Cubic Fe3In from first principles

This crystal was modelled from Fe3Ga (Fm-3m) by replacing Ga by In.

How was it computed?
Structure relaxed by PBEsol in the program VASP. Relaxed separately: the machine-learned potential SevenNet-l3i5 and r2SCAN (GPAW).

Computing times, on virtual CPUs of a shared AMD EPYC server
Method | k-points | One run
PBEsol (VASP) | 11×11×11 | not given
v2-sregTM (VASP) | 11×11×11 | not given
r2SCAN (GPAW) | 11×11×11 | 2.3 min on 8 CPUs
RPA@PBEsol (VASP) | n/a | not given
SevenNet-l3i5 | n/a | under 1 s on 1 CPU
PBEsol+DMFT (w2dynamics) | 18×18×18 | not given
One run is the wall time to compute the 4-atom cell from scratch, at fixed geometry with those k-points, plus any analysis of its bands, orbitals and charges, which differs between methods. The RPA's time for a cell covers about twenty starts of its program, on the primitive cell and several k-meshes, which count as one run. DMFT's k-points and times are for primitive cells, which can have fewer atoms, and one run covers its bands and all the iterations of its loop.

A machine-learned potential finds that this structure, once disturbed, distorts and gains at least 27 meV per atom. The Fermi velocity is from interpolated bands, which at times puts it 10 to 20% too low. The density of states is a broadened average over interpolated bands, and can be 20% or more from the value at the Fermi level itself. Bulk Fe3In was computed with parallel spins. At its relaxed geometry under PBEsol, the lower of two antiparallel starts ends about 85 meV per magnetic atom higher, and no other order was tried.

Where are the atoms?
{"space_group": "Fm-3m (No. 225)", "abc_angstrom": [5.941, 5.941, 5.941], "angles": [90, 90, 90], "sites": [["Fe", "4a", 0, 0, 0], ["Fe", "8c", 0.25, 0.25, 0.25], ["In", "4b", 0, 0, 0.5]]}

What is known of its stability?
At 0 K, PBEsol finds almost no stiffness against one strain. In PBEsol it is unstable against its elements. The RPA's numerical error is about 5 meV per atom in a crystal with a clear gap and 15 in one without (40 in a magnetic metal), or at times three times that, so it doesn't resolve smaller differences. Its formation energies count from magnetic elements whose own energies can be 0.1 to 0.2 eV per atom off. In RPA@PBEsol (VASP), at the PBEsol geometry and so with some strain energy, this crystal's formation energy from the elements is 0.115 eV/atom.

What does the calculation predict?
Property | PBEsol | SevenNet-l3i5 | r2SCAN
Formation energy (eV/atom) | 0.187 | 0.181 | 0.156
Spin moment per atom (μB) | 1.68 | n/a | 2.02
Volume per atom (Å³) | 13.10 | 13.95 | 14.03
Density of states at E_F (states/eV per atom) | 1.09 | n/a | 0.91
Highest phonon at Γ (cm⁻¹) | 263 | 232 | 257
Mean Fermi velocity (10⁵ m/s) | 2.5 | n/a | 3.0

It has no band gap in PBEsol, and the states at the Fermi level are mainly Fe d. Dynamical mean-field theory (PBEsol+DMFT in w2dynamics; U = 6.6 eV and J = 0.82 eV on Fe d) describes the paramagnet at 600 K. Such results depend on U and J. The paramagnet is a bad metal, in which d electrons of Fe scatter too strongly to form quasiparticles, so it has no mass enhancement. It has unscreened d moments of up to 2.4 μB.